Relaxed structures: NiO

One point defect at a time was put into NiO: O vacancy; Ni vacancy; O interstitial. The perfect cell has 32 atoms. Its lattice was held, and the atoms relaxed.

A neutral O vacancy in NiO (Fm-3m), 32-atom cell, relaxed in PBE (Quantum ESPRESSO) (doubtful):
{"group": "Im-3m", "cell": {"a": 8.324}, "sites": [["Ni", "8c", 0.25, 0.25, 0.25], ["Ni", "12d", 0, 0.25, 0.5], ["Ni", "12e", 0, 0, 0.2306], ["O", "6b", 0, 0, 0.5], ["O", "24h", 0, 0.2453, 0.2453]]}

A neutral Ni vacancy in NiO (Fm-3m), 32-atom cell, spin-polarized, relaxed in PBE (Quantum ESPRESSO) (doubtful):
{"group": "Im-3m", "cell": {"a": 8.324}, "sites": [["Ni", "6b", 0, 0, 0.5], ["Ni", "24h", 0, 0.2448, 0.2448], ["O", "8c", 0.25, 0.25, 0.25], ["O", "12d", 0, 0.25, 0.5], ["O", "12e", 0, 0, 0.2706]]}
